Computed properties of Mn6RuPtO2 (P4/mmm)

This crystal was derived from Mn6RuPtN2 (P4/mmm; itself made from Mn3IrN by substitution) by replacing N by O.

VASP relaxed the cell in PBEsol, with PBE PAW potentials (O, Mn_pv, Ru_pv, Pt), a 520 eV cutoff, Gaussian smearing of 0.1 eV. That geometry also served for revTPSS (VASP).

Computing times, on virtual CPUs of a shared server
Method | k-points | One run
PBEsol (VASP) | 9×9×5 | 2 min on 16 CPUs
revTPSS (VASP) | 9×9×5 | 18 min on 16 CPUs
One run is the wall time to compute the 10-atom cell from scratch, at fixed geometry with those k-points, plus any analysis of its bands, orbitals and charges, which differs between methods.

The density of states is a broadened average over interpolated bands, and can be 20% or more from the value at the Fermi level itself. The formation energy's elemental references include antiferromagnetic fcc Mn. The spins were started parallel, and another order may lie lower.

The crystal is tetragonal (P4/mmm). Its primitive cell in POSCAR format:
Mn6RuPtO2
1.0
-3.8911 0 0
0 -3.8911 0
0 0 7.7786
O Mn Ru Pt
2 6 1 1
Direct
0.5 0.5 0.249
0.5 0.5 0.751
0.5 0.5 0
0.5 0 0.2443
0 0.5 0.2443
0.5 0.5 0.5
0.5 0 0.7557
0 0.5 0.7557
0 0 0
0 0 0.5

Property | PBEsol | revTPSS
Formation energy (eV/atom) | −0.326 | n/a
Spin moment per atom (μB) | 1.86 | 1.93
Volume per atom (Å³) | 11.78 | n/a
Density of states at E_F (states/eV per atom) | 0.96 | 0.70

It has no band gap in PBEsol, and the states at the Fermi level are mainly Mn d and Ru d.